Computed properties of LaSc2Al2 (I4/mmm)

The starting structure is a calculated one from the Alexandria database (agm002908430).

How was it computed?
r2SCAN: meta-GGA DFT (our DFT code), gave the structure
PBEsol: plane-wave DFT (our DFT code), relaxed for itself

Computing times, on virtual CPUs of a shared AMD EPYC server
Method | k-points | One run
r2SCAN (our DFT code) | 8×8×8 | 20 s on 1 CPU
PBEsol (our DFT code) | 8×8×8 | 22 s on 1 CPU
LAK (VASP) | 8×8×8 | not given
MS1 (VASP) | 8×8×8 | not given
HSE06 (our DFT code) | 7×7×7 | 26 s on 4 CPUs
One run is the wall time to compute the 5-atom cell from scratch, at fixed geometry with those k-points, plus any analysis of its bands, orbitals and charges, which differs between methods.

The plasma energy is the unscreened one, from the bands' slopes on the Fermi surface, which was sampled on a fine grid of its own, and not on the k-mesh. It is not the plasmon's energy, which is shifted by transitions between bands. Among metals that have been measured, Drude fits to optical data mostly come within 10% of such values for simple and noble metals. They are up to about 40% lower for transition metals and their compounds, and lower still for strongly correlated ones. The mean over directions is a root mean square. The product ρλ of resistivity and mean free path follows from the Fermi surface alone, which was sampled on a fine grid of its own, and not on the k-mesh. It assumes one mean free path λ for all electrons, and gives neither ρ nor λ by itself. The smaller it is, the less resistivity a thin film's or wire's surfaces add. As a guide to real films it is rough: among metals that have been measured, fits to resistivity against thickness match it for some, and are larger for most, at times tenfold. The mean over directions is a harmonic one, and can be far from the value in any one direction: here the values in the basal plane and along c differ by a factor of up to 1.8.

What does the calculation predict?
Property | r2SCAN | PBEsol
Formation energy (eV/atom) | −0.328 | −0.253
Volume per atom (Å³) | 25.66 | 24.74
Drude plasma energy (mean over directions), in eV | 2.88 | 2.86
Resistivity times mean free path, ρλ (mean over directions), in 10⁻¹⁶ Ω m² | 23.6 | 20.5

It has no band gap in r2SCAN. It has none in HSE06 either.

What is known of its stability?
At 0 K, PBEsol finds no imaginary vibration in a supercell of 135 atoms, though the machine-learned potential PET-OMAD-S finds it unstable against strain.

Where are the atoms?
The crystal is tetragonal (I4/mmm). Its primitive cell in extended XYZ format, in Å:
5
Lattice="0 -4.4873 0 -4.4873 0 0 2.2437 -2.2437 -6.3715" pbc="T T T"
Al -2.244 -2.244 -1.291
Al 0 -4.487 -5.08
Sc -2.244 -4.487 -3.186
Sc 0 -2.244 -3.186
La 0 0 0